Relaxed structures: CsGdCdSe3

One point defect at a time was put into CsGdCdSe3: Cd vacancy; Gd vacancy. The perfect cell has 36 atoms. Its lattice was held, and the atoms relaxed.

A neutral Cd vacancy in CsGdCdSe3 (Cmcm), 36-atom cell, spin-polarized, relaxed in PBEsol:
{"group": "Amm2", "cell": {"a": 11.036, "b": 12.763, "c": 15.834}, "sites": [["Cd", "2a", 0, 0, 0.8719], ["Cd", "4d", 0, 0.1694, 0.3723], ["Cd", "4e", 0.5, 0.1692, 0.2975], ["Cs", "2a", 0, 0, 0.5897], ["Cs", "2b", 0.5, 0, 0.0743], ["Cs", "4d", 0, 0.1657, 0.0893], ["Cs", "4e", 0.5, 0.1675, 0.5812], ["Gd", "4c", 0.2506, 0, 0.3337], ["Gd", "8f", 0.2527, 0.1647, 0.8326], ["Se", "2a", 0, 0, 0.2733], ["Se", "2b", 0.5, 0, 0.3972], ["Se", "4c", 0.2016, 0, 0.9546], ["Se", "4c", 0.3111, 0, 0.7213], ["Se", "4d", 0, 0.1653, 0.7695], ["Se", "4e", 0.5, 0.1511, 0.8797], ["Se", "8f", 0.2041, 0.1678, 0.4538], ["Se", "8f", 0.297, 0.165, 0.2136]]}

A neutral Cd vacancy in CsGdCdSe3 (Cmcm), 36-atom cell, spin-polarized, relaxed in r2SCAN:
{"group": "Amm2", "cell": {"a": 11.24, "b": 12.942, "c": 16.114}, "sites": [["Cd", "2a", 0, 0, 0.875], ["Cd", "4d", 0, 0.1697, 0.3721], ["Cd", "4e", 0.5, 0.1689, 0.294], ["Cs", "2a", 0, 0, 0.5857], ["Cs", "2b", 0.5, 0, 0.0731], ["Cs", "4d", 0, 0.1653, 0.0914], ["Cs", "4e", 0.5, 0.1717, 0.5745], ["Gd", "4c", 0.2511, 0, 0.3328], ["Gd", "8f", 0.254, 0.1673, 0.8357], ["Se", "2a", 0, 0, 0.2757], ["Se", "2b", 0.5, 0, 0.3926], ["Se", "4c", 0.2017, 0, 0.9531], ["Se", "4c", 0.3278, 0, 0.7227], ["Se", "4d", 0, 0.1634, 0.7724], ["Se", "4e", 0.5, 0.1566, 0.8811], ["Se", "8f", 0.2016, 0.1669, 0.4528], ["Se", "8f", 0.2966, 0.1661, 0.2152]]}
